Ti3WIr2 (P4/mmm)

The starting structure is a calculated one from the Alexandria database (agm003435837).

Our DFT code relaxed the cell in r2SCAN, with our DFT code's soft PAW datasets, plane waves to 500 eV, Gaussian smearing of 0.1 eV. A copy was also relaxed with PBEsol (our DFT code).

Computing times, on virtual CPUs of a shared AMD EPYC server
Method | k-points | One run
r2SCAN (our DFT code) | 11×11×4 | 39 s on 1 CPU
PBEsol (our DFT code) | 11×11×4 | 26 s on 1 CPU
r2SCAN (our DFT code, second run) | 11×11×4 | 65 s on 1 CPU
TM (VASP) | 11×11×4 | not given
HSE06 (our DFT code) | 9×9×3 | 43 s on 2 CPUs
HISS (our DFT code) | 9×9×3 | 56 s on 2 CPUs
One run is the wall time to compute the 6-atom cell from scratch, at fixed geometry with those k-points, plus any analysis of its bands, orbitals and charges, which differs between methods.

The plasma energy is the unscreened one, from the bands' slopes on the Fermi surface, which was sampled on a fine grid of its own, and not on the k-mesh. It is not the plasmon's energy, which is shifted by transitions between bands. Among metals that have been measured, Drude fits to optical data mostly come within 10% of such values for simple and noble metals. They are up to about 40% lower for transition metals and their compounds, and lower still for strongly correlated ones. The mean over directions is a root mean square, and can be far from the value in any one direction: here the values in the basal plane and along c differ by a factor of up to 1.5. Spin-orbit coupling can matter with Ir and W: in tests on metals with 5d elements, it lowered the plasma energy by 5% typically and 17% at most. The product ρλ of resistivity and mean free path follows from the Fermi surface alone, which was sampled on a fine grid of its own, and not on the k-mesh. It assumes one mean free path λ for all electrons, and gives neither ρ nor λ by itself. The smaller it is, the less resistivity a thin film's or wire's surfaces add. As a guide to real films it is rough: among metals that have been measured, fits to resistivity against thickness match it for some, and are larger for most, at times tenfold. The mean over directions is a harmonic one, and can be far from the value in any one direction: here the values in the basal plane and along c differ by a factor of up to 2.7. Spin-orbit coupling can matter with Ir and W: in tests on W and Pt, it raised ρλ by 10 to 25%.

The crystal is tetragonal (P4/mmm). Its primitive cell in extended XYZ format, in Å:
6
Lattice="3.1183 0 0 0 3.1183 0 0 0 9.3467" pbc="T T T"
Ti 0 0 0
Ti 0 0 3.144
Ti 0 0 6.203
W 1.559 1.559 4.673
Ir 1.559 1.559 1.505
Ir 1.559 1.559 7.842

Property | r2SCAN | PBEsol
Formation energy (eV/atom) | −0.685 | −0.624
Volume per atom (Å³) | 15.15 | 14.86
Drude plasma energy (mean over directions), in eV | 3.89 | 3.91
Resistivity times mean free path, ρλ (mean over directions), in 10⁻¹⁶ Ω m² | 13.39 | 12.95

It has no band gap in r2SCAN, and the states at the Fermi level are mainly Ti d and Ir d. It has none in HSE06 or HISS either.

At 0 K, PBEsol finds it unstable against strain, though PBEsol in the program VASP finds no imaginary vibration at the zone centre.